Relaxed structures: Hg2AsCl

In Hg2AsCl, every Cl atom was replaced by F, Br or I. Each began in the structure of Hg2AsCl, and the atoms and the lattice relaxed within its symmetry.

Hg2AsBr (R3m), held on the lattice of Hg2AsCl, relaxed in PBEsol (Quantum ESPRESSO):
{"group": "R3m", "cell": {"a": 4.445, "c": 20.928}, "sites": [["As", "3a", 0, 0, 0.1376], ["Br", "3a", 0, 0, 0.6209], ["Hg", "3a", 0, 0, 0.0174], ["Hg", "3a", 0, 0, 0.4742]]}
